Relaxed structures: HfTaNbC3

In HfTaNbC3, one Nb atom in 4 was replaced by Ti or Zr. All runs used one cell of 24 atoms, in which the atoms and the lattice relaxed.

Ti substituting for Nb in HfTaNbC3 (P3m1), 1 in 4, relaxed in PBE (GPAW):
{"group": "P3m1", "cell": {"a": 6.401, "c": 7.835}, "sites": [["C", "1a", 0, 0, 0.1582], ["C", "1b", "1/3", "2/3", 0.8349], ["C", "1c", "2/3", "1/3", 0.5068], ["C", "3d", 0.1661, 0.3322, 0.508], ["C", "3d", 0.33, 0.165, 0.8331], ["C", "3d", 0.5002, 0.0004, 0.1582], ["Hf", "1b", "1/3", "2/3", 0.3336], ["Hf", "3d", 0.3327, 0.1664, 0.336], ["Nb", "3d", 0.0002, 0.5001, 0.6718], ["Ta", "1c", "2/3", "1/3", 0.9953], ["Ta", "3d", 0.1661, 0.3321, 0.9927], ["Ti", "1a", 0, 0, 0.6715]]}

Zr substituting for Nb in HfTaNbC3 (P3m1), 1 in 4, relaxed in PBE (GPAW):
{"group": "P3m1", "cell": {"a": 6.437, "c": 7.886}, "sites": [["C", "1a", 0, 0, 0.1582], ["C", "1b", "1/3", "2/3", 0.8356], ["C", "1c", "2/3", "1/3", 0.5065], ["C", "3d", 0.1694, 0.3388, 0.5039], ["C", "3d", 0.3374, 0.1687, 0.8375], ["C", "3d", 0.5, 0.0001, 0.1584], ["Hf", "1b", "1/3", "2/3", 0.3313], ["Hf", "3d", 0.3339, 0.1669, 0.334], ["Nb", "3d", 0.0004, 0.5002, 0.6716], ["Ta", "1c", "2/3", "1/3", 0.9967], ["Ta", "3d", 0.167, 0.334, 0.9948], ["Zr", "1a", 0, 0, 0.6711]]}
